CrRh3Pt2 (Cm)

CrRh3Pt2 was derived from CrRh5 (Cm) by replacing 40% of the Rh by Pt in an ordered pattern.

VASP relaxed the cell in PBEsol, with PBE PAW potentials (Cr_pv, Rh_pv, Pt), a 500 eV cutoff, Gaussian smearing of 0.1 eV. A copy was also relaxed with the machine-learned potential PET-OMat-S.

Computing times, on virtual CPUs of a shared Intel Xeon server
Method | k-points | One run
PBEsol (VASP) | 14×14×6 | not given
r2SCAN (VASP) | 14×14×6 | not given
PET-OMat-S | n/a | under 1 s on 1 CPU
PBEsol+DMFT (w2dynamics) | 14×14×6 | 14 min on 16 CPUs
One run is the wall time to compute the 6-atom cell from scratch, at fixed geometry with those k-points, plus any analysis of its bands, orbitals and charges, which differs between methods. DMFT's k-points and times are for primitive cells, which can have fewer atoms, and one run covers its bands and all the iterations of its loop.

The properties listed below are for a state with no moment on Cr. The density of states is a broadened average over interpolated bands, and can be 20% or more from the value at the Fermi level itself.

data_CrRh3Pt2
_symmetry_space_group_name_H-M 'Cm'
_symmetry_Int_Tables_number 8
_cell_length_a 10.014
_cell_length_b 2.687
_cell_length_c 6.307
_cell_angle_alpha 90
_cell_angle_beta 104.94
_cell_angle_gamma 90
loop_
_atom_site_label
_atom_site_fract_x
_atom_site_fract_y
_atom_site_fract_z
Cr1 0.0063 0 0.0025
Rh1 0.0549 0 0.6176
Pt1 0.3382 0 0.6874
Pt2 0.3915 0 0.2688
Rh2 0.6617 0 0.3314
Rh3 0.7101 0 0.9499

Method | Volume per atom (Å³) | Bulk modulus (GPa) | Density of states within 0.4 eV of E_F (states/eV per atom)
PBEsol | 13.66 | n/a | 1.31
PET-OMat-S | 14.18 | 240 | n/a

It has no band gap in PBEsol, and the states at the Fermi level are mainly Rh d, Pt d and Cr d. Dynamical mean-field theory (PBEsol+DMFT in w2dynamics; U = 4.5 eV and J = 0.7 eV on Cr d; U = 4.5 eV and J = 0.67 eV on Rh d) describes the paramagnet at 600 K. Such results depend on U and J. The paramagnet is a Fermi liquid. It has a mass enhancement of 1.3 and unscreened d moments of up to 0.9 μB.

At 0 K, PET-OMat-S finds no imaginary vibration in a supercell of 48 atoms.